Relaxed structures: WMo3

In WMo3, every W atom was replaced by Co or Ta. Each began in the structure of WMo3, and the atoms and the lattice relaxed within its symmetry.

WMo3 (Immm), relaxed in PBEsol (VASP):
{"group": "Immm", "cell": {"a": 3.133, "b": 4.437, "c": 8.887}, "sites": [["Mo", "2b", 0, 0.5, 0.5], ["Mo", "4i", 0, 0, 0.25], ["W", "2d", 0, 0.5, 0]]}

TaMo3 (Immm), relaxed in PBEsol (VASP):
{"group": "Immm", "cell": {"a": 3.165, "b": 4.477, "c": 8.95}, "sites": [["Mo", "2b", 0, 0.5, 0.5], ["Mo", "4i", 0, 0, 0.2466], ["Ta", "2d", 0, 0.5, 0]]}

CoMo3 (Immm), held on the lattice of WMo3, spin-polarized, relaxed in PBEsol (VASP):
{"group": "Immm", "cell": {"a": 3.133, "b": 4.437, "c": 8.887}, "sites": [["Co", "2d", 0, 0.5, 0], ["Mo", "2b", 0, 0.5, 0.5], ["Mo", "4i", 0, 0, 0.2426]]}
